Relaxed structures: V2H

Biaxial strain was applied to V2H in the (100) plane. Positive strain is tensile. The atoms and the rest of the lattice relaxed, so that the only stress is the imposed one.

V2H (I41/amd), relaxed in PBE (VASP):
{"group": "I4_1/amd", "origin": 2, "cell": {"a": 5.881, "c": 6.694}, "sites": [["H", "8d", 0, 0, 0.5], ["V", "16h", 0, 0.0018, 0.2312]]}

V2H (I41/amd), -2% biaxial strain in the (100) plane, relaxed in PBE (VASP):
{"group": "Imma", "cell": {"a": 5.763, "b": 5.98, "c": 6.56}, "sites": [["H", "4a", 0, 0, 0], ["H", "4c", 0.25, 0.25, 0.25], ["V", "8h", 0, 0.0022, 0.2692], ["V", "8i", 0.2484, 0.25, 0.9813]]}

V2H (I41/amd), -1% biaxial strain in the (100) plane, relaxed in PBE (VASP):
{"group": "Imma", "cell": {"a": 5.822, "b": 5.93, "c": 6.627}, "sites": [["H", "4a", 0, 0, 0], ["H", "4c", 0.25, 0.25, 0.25], ["V", "8h", 0, 0.002, 0.269], ["V", "8i", 0.2483, 0.25, 0.9813]]}

V2H (I41/amd), +1% biaxial strain in the (100) plane, relaxed in PBE (VASP):
{"group": "Imma", "cell": {"a": 5.832, "b": 5.939, "c": 6.761}, "sites": [["H", "4a", 0, 0, 0], ["H", "4c", 0.25, 0.25, 0.25], ["V", "8h", 0, 0.0019, 0.2688], ["V", "8i", 0.2483, 0.25, 0.9814]]}

V2H (I41/amd), +2% biaxial strain in the (100) plane, relaxed in PBE (VASP):
{"group": "Imma", "cell": {"a": 5.784, "b": 5.998, "c": 6.828}, "sites": [["H", "4a", 0, 0, 0], ["H", "4c", 0.25, 0.25, 0.25], ["V", "8h", 0, 0.0018, 0.2688], ["V", "8i", 0.2483, 0.25, 0.9816]]}

V2H (I41/amd), +2% biaxial strain in the (100) plane, other dimensions held, relaxed in PBE (VASP):
{"group": "Imma", "cell": {"a": 5.881, "b": 5.998, "c": 6.828}, "sites": [["H", "4a", 0, 0, 0], ["H", "4c", 0.25, 0.25, 0.25], ["V", "8h", 0, 0.0016, 0.2688], ["V", "8i", 0.2486, 0.25, 0.9814]]}
